Relaxed structures: CaCoF4

Films of CaCoF4 with (001) faces were cut to different thicknesses. Each has the bulk's composition, and bare surfaces. Indices refer to the conventional cell of the ordered crystal (I41/a). The in-plane lattice was held at the bulk's, and all atoms relaxed.

CaCoF4 (I41/a), spin-polarized, relaxed in PBEsol:
{"group": "I4_1/a", "origin": 2, "cell": {"a": 5.24, "c": 10.908}, "sites": [["Ca", "4b", 0, 0.25, 0.625], ["Co", "4a", 0, 0.25, 0.125], ["F", "16f", 0.1861, 0.0058, 0.7823]]}

CaCoF4 (I41/a), spin-polarized, relaxed in r2SCAN:
{"group": "I4_1/a", "origin": 2, "cell": {"a": 5.256, "c": 10.876}, "sites": [["Ca", "4b", 0, 0.25, 0.625], ["Co", "4a", 0, 0.25, 0.125], ["F", "16f", 0.191, 0.0025, 0.7802]]}

CaCoF4 (I41/a), spin-polarized, relaxed in r2SCAN+rVV10:
{"group": "I4_1/a", "origin": 2, "cell": {"a": 5.229, "c": 10.783}, "sites": [["Ca", "4b", 0, 0.25, 0.625], ["Co", "4a", 0, 0.25, 0.125], ["F", "16f", 0.1951, 0, 0.7782]]}

The (001) surface of CaCoF4 (I41/a), 5.5 Å film, spin-polarized, relaxed in HSE06:
12
Lattice="5.2993 0 0 0 5.2993 0 0 0 17.7494" pbc="T T F"
F 1.126 1.374 6.578
F 4.174 3.925 6.578
Co 0 0 7.292
Ca 2.65 2.65 7.612
F 3.883 0.912 8.291
F 1.417 4.388 8.291
F 1.417 1.738 9.459
F 3.883 3.561 9.459
Ca 2.65 0 10.138
Co 0 2.65 10.457
F 4.174 1.276 11.172
F 1.126 4.023 11.172

The (001) surface of CaCoF4 (I41/a), 5.5 Å film, spin-polarized, relaxed in PBEsol:
12
Lattice="5.2403 0 0 0 5.2403 0 0 0 17.7494" pbc="T T F"
F 1.107 1.348 6.588
F 4.133 3.893 6.588
Co 0 0 7.32
Ca 2.62 2.62 7.611
F 3.831 0.893 8.313
F 1.409 4.348 8.313
F 1.409 1.728 9.436
F 3.831 3.513 9.436
Ca 2.62 0 10.139
Co 0 2.62 10.43
F 4.133 1.273 11.162
F 1.107 3.968 11.162

The (001) surface of CaCoF4 (I41/a), 5.5 Å film, spin-polarized, relaxed in r2SCAN:
12
Lattice="5.256 0 0 0 5.256 0 0 0 17.7494" pbc="T T F"
F 1.109 1.35 6.585
F 4.147 3.906 6.585
Co 0 0 7.344
Ca 2.628 2.628 7.597
F 3.85 0.913 8.332
F 1.407 4.343 8.332
F 1.407 1.715 9.417
F 3.85 3.541 9.417
Ca 2.628 0 10.152
Co 0 2.628 10.406
F 4.147 1.278 11.164
F 1.109 3.978 11.164

The (001) surface of CaCoF4 (I41/a), 5.5 Å film, spin-polarized, relaxed in r2SCAN+rVV10:
12
Lattice="5.2291 0 0 0 5.2291 0 0 0 17.7494" pbc="T T F"
F 1.103 1.338 6.58
F 4.126 3.891 6.58
Co 0 0 7.362
Ca 2.615 2.615 7.588
F 3.834 0.917 8.353
F 1.395 4.312 8.353
F 1.395 1.697 9.396
F 3.834 3.532 9.396
Ca 2.615 0 10.161
Co 0 2.615 10.388
F 4.126 1.277 11.169
F 1.103 3.952 11.169

The (001) surface of CaCoF4 (I41/a), 8.2 Å film, spin-polarized, relaxed in HSE06:
18
Lattice="5.2993 0 0 0 5.2993 0 0 0 20.4764" pbc="T T F"
F 1.141 1.328 6.533
F 4.158 3.972 6.533
Co 0 0 7.315
Ca 2.65 2.65 7.54
F 3.933 0.967 8.336
F 1.367 4.332 8.336
F 1.443 1.72 9.333
F 3.856 3.579 9.333
Ca 2.65 0 10.238
Co 0 2.65 10.238
F 4.37 1.206 11.143
F 0.93 4.093 11.143
F 1.682 1.283 12.14
F 3.617 4.016 12.14
Ca 0 0 12.937
Co 2.65 2.65 13.161
F 3.977 1.508 13.944
F 1.322 3.791 13.944

The (001) surface of CaCoF4 (I41/a), 8.2 Å film, spin-polarized, relaxed in PBEsol:
18
Lattice="5.2403 0 0 0 5.2403 0 0 0 20.4764" pbc="T T F"
F 1.125 1.296 6.561
F 4.115 3.945 6.561
Co 0 0 7.369
Ca 2.62 2.62 7.554
F 3.877 0.952 8.378
F 1.363 4.289 8.378
F 1.421 1.701 9.325
F 3.819 3.54 9.325
Ca 2.62 0 10.238
Co 0 2.62 10.238
F 4.321 1.199 11.152
F 0.919 4.041 11.152
F 1.668 1.257 12.098
F 3.572 3.983 12.098
Ca 0 0 12.922
Co 2.62 2.62 13.107
F 3.916 1.495 13.915
F 1.324 3.745 13.915

The (001) surface of CaCoF4 (I41/a), 8.2 Å film, spin-polarized, relaxed in r2SCAN:
18
Lattice="5.256 0 0 0 5.256 0 0 0 20.4764" pbc="T T F"
F 1.129 1.289 6.563
F 4.127 3.967 6.563
Co 0 0 7.408
Ca 2.628 2.628 7.542
F 3.895 0.979 8.407
F 1.361 4.277 8.407
F 1.404 1.681 9.303
F 3.852 3.575 9.303
Ca 2.628 0 10.238
Co 0 2.628 10.238
F 4.309 1.224 11.174
F 0.947 4.032 11.174
F 1.649 1.267 12.069
F 3.607 3.989 12.069
Ca 0 0 12.934
Co 2.628 2.628 13.069
F 3.917 1.499 13.913
F 1.339 3.757 13.913

The (001) surface of CaCoF4 (I41/a), 8.2 Å film, spin-polarized, relaxed in r2SCAN+rVV10:
18
Lattice="5.2291 0 0 0 5.2291 0 0 0 20.4764" pbc="T T F"
F 1.126 1.269 6.57
F 4.103 3.96 6.57
Co 0 0 7.447
Ca 2.615 2.615 7.541
F 3.879 0.992 8.441
F 1.35 4.238 8.441
F 1.381 1.654 9.285
F 3.848 3.575 9.285
Ca 2.615 0 10.238
Co 0 2.615 10.238
F 4.268 1.234 11.191
F 0.961 3.996 11.191
F 1.623 1.265 12.035
F 3.606 3.964 12.035
Ca 0 0 12.936
Co 2.615 2.615 13.03
F 3.884 1.489 13.906
F 1.345 3.741 13.906

The (001) surface of CaCoF4 (I41/a), 10.9 Å film, spin-polarized, relaxed in HSE06:
24
Lattice="5.2993 0 0 0 5.2993 0 0 0 23.2034" pbc="T T F"
F 1.143 1.32 6.511
F 4.157 3.979 6.511
Co 0 0 7.306
Ca 2.65 2.65 7.517
F 3.927 0.964 8.328
F 1.372 4.335 8.328
F 1.417 1.721 9.292
F 3.882 3.578 9.292
Ca 2.65 0 10.193
Co 0 2.65 10.247
F 4.326 1.254 11.188
F 0.974 4.045 11.188
F 1.676 1.254 12.015
F 3.623 4.045 12.015
Ca 0 0 13.01
Co 2.65 2.65 12.957
F 4.067 1.721 13.912
F 1.232 3.578 13.912
F 1.278 0.964 14.875
F 4.022 4.335 14.875
Ca 0 2.65 15.686
Co 2.65 0 15.898
F 3.792 1.32 16.693
F 1.507 3.979 16.693

The (001) surface of CaCoF4 (I41/a), 10.9 Å film, spin-polarized, relaxed in PBEsol:
24
Lattice="5.2403 0 0 0 5.2403 0 0 0 23.2034" pbc="T T F"
F 1.128 1.287 6.554
F 4.112 3.953 6.554
Co 0 0 7.373
Ca 2.62 2.62 7.549
F 3.869 0.946 8.381
F 1.372 4.294 8.381
F 1.386 1.704 9.3
F 3.854 3.536 9.3
Ca 2.62 0 10.199
Co 0 2.62 10.286
F 4.257 1.248 11.219
F 0.984 3.992 11.219
F 1.636 1.248 11.985
F 3.604 3.992 11.985
Co 2.62 2.62 12.917
Ca 0 0 13.004
F 4.006 1.704 13.903
F 1.234 3.536 13.903
F 1.249 0.946 14.822
F 3.992 4.294 14.822
Ca 0 2.62 15.654
Co 2.62 0 15.831
F 3.748 1.287 16.65
F 1.492 3.953 16.65

The (001) surface of CaCoF4 (I41/a), 10.9 Å film, spin-polarized, relaxed in r2SCAN:
24
Lattice="5.256 0 0 0 5.256 0 0 0 23.2034" pbc="T T F"
F 1.131 1.281 6.56
F 4.125 3.975 6.56
Co 0 0 7.417
Ca 2.628 2.628 7.539
F 3.884 0.972 8.413
F 1.372 4.284 8.413
F 1.366 1.685 9.283
F 3.89 3.571 9.283
Ca 2.628 0 10.202
Co 0 2.628 10.295
F 4.239 1.271 11.244
F 1.017 3.985 11.244
F 1.611 1.271 11.96
F 3.645 3.985 11.96
Co 2.628 2.628 12.908
Ca 0 0 13.001
F 3.994 1.685 13.921
F 1.262 3.571 13.921
F 1.256 0.972 14.79
F 4 4.284 14.79
Ca 0 2.628 15.664
Co 2.628 0 15.787
F 3.759 1.281 16.643
F 1.497 3.975 16.643

The (001) surface of CaCoF4 (I41/a), 10.9 Å film, spin-polarized, relaxed in r2SCAN+rVV10:
24
Lattice="5.2291 0 0 0 5.2291 0 0 0 23.2034" pbc="T T F"
F 1.128 1.261 6.578
F 4.101 3.968 6.578
Co 0 0 7.466
Ca 2.615 2.615 7.549
F 3.863 0.981 8.455
F 1.366 4.248 8.455
F 1.337 1.66 9.277
F 3.892 3.569 9.277
Ca 2.615 0 10.207
Co 0 2.615 10.319
F 4.185 1.28 11.273
F 1.044 3.949 11.273
F 1.571 1.28 11.931
F 3.658 3.949 11.931
Co 2.615 2.615 12.884
Ca 0 0 12.996
F 3.951 1.66 13.926
F 1.278 3.569 13.926
F 1.248 0.981 14.748
F 3.981 4.248 14.748
Co 2.615 0 15.737
Ca 0 2.615 15.655
F 3.743 1.261 16.625
F 1.486 3.968 16.625
